Crystal record: Gd10CoSn3 (P63/mmc)

The starting structure is that of Y10RuCd3 (P63/mmc), with Y replaced by Gd, Cd replaced by Sn, and Ru replaced by Co.

Method
VASP relaxed the atoms and the lattice in PBE+U, with PBE PAW potentials (Co, Sn_d, Gd), a 520 eV cutoff, Gaussian smearing of 0.1 eV, U = 6 eV on Gd f and 3×3×3 k-points along the computed cell's own vectors. The spins are collinear and spin–orbit coupling is left out, so no moment has an orbital part. An atom's moment is the part within a sphere round it, so the atoms' moments needn't add up to the cell's. In a test, such moments on V to Ni lay typically 0.2 to 0.4 μB from measured ordered moments.

Computing times, on virtual CPUs of a shared Intel Xeon server
Method | k-points | Work | Runs | Total CPU time
PBE+U (VASP) | 3×3×3 | 1 cell of 28 atoms, relaxed | 4 | 63 h
A total includes any relaxation, mostly from another method's geometry, and further runs for band edges, spin states, other properties or references, whose cells and meshes can differ.

The PBE+U formation energy is against the pure elements, each relaxed by the same method, and has no fitted corrections. In a test on known compounds, such values lay typically 0.05 eV per atom from measured enthalpies, and over 0.18 in one case of ten. It doesn't show whether the crystal is stable against other compounds.

Structure
The crystal is hexagonal (P63/mmc). Its 28-atom cell in POSCAR format:
Gd10CoSn3
1.0
10.0891 0 0
-5.0446 8.7375 0
0 0 9.3857
Co Sn Gd
2 6 20
Direct
0.6667 0.3333 0.75
0.3333 0.6667 0.25
0.1265 0.253 0.75
0.747 0.8735 0.75
0.1265 0.8735 0.75
0.8735 0.747 0.25
0.253 0.1265 0.25
0.8735 0.1265 0.25
0 0 0
0 0 0.5
0.7911 0.5822 0.9354
0.4178 0.2089 0.9354
0.7911 0.2089 0.9354
0.2089 0.4178 0.0646
0.5822 0.7911 0.0646
0.2089 0.7911 0.0646
0.2089 0.4178 0.4354
0.5822 0.7911 0.4354
0.2089 0.7911 0.4354
0.7911 0.5822 0.5646
0.4178 0.2089 0.5646
0.7911 0.2089 0.5646
0.4581 0.9161 0.75
0.0839 0.5419 0.75
0.4581 0.5419 0.75
0.5419 0.0839 0.25
0.9161 0.4581 0.25
0.5419 0.4581 0.25

Spin moments in μB, in the same order of atoms:
PBE+U: −0.60 −0.60 −0.08 −0.08 −0.08 −0.08 −0.08 −0.08 7.01 7.01 7.02 7.02 7.02 7.02 7.02 7.02 7.02 7.02 7.02 7.02 7.02 7.02 6.99 6.99 6.99 6.99 6.99 6.99

Results
Property | Method and value
Net spin moment of the 28-atom cell | PBE+U gives 147.90 μB
Formation energy | PBE+U gives −0.368 eV/atom
Volume | PBE+U gives 29.55 Å³ per atom

In PBE+U the state given has antiparallel spins that don't cancel, and no gap or one of under 0.1 eV. Its spins started with sizes of 2.5 μB on Co and 7 μB on Gd. The crystal was first relaxed from a start with the spin of Gd opposed to those of the 3d metals, and one other pattern of signs was then tried at that geometry. That ended with much the same moments as the first. An order that wasn't tried may lie lower. The relaxation kept the symmetry of the atoms and their starting spins. Any distortions of under 0.02 Å were then averaged out.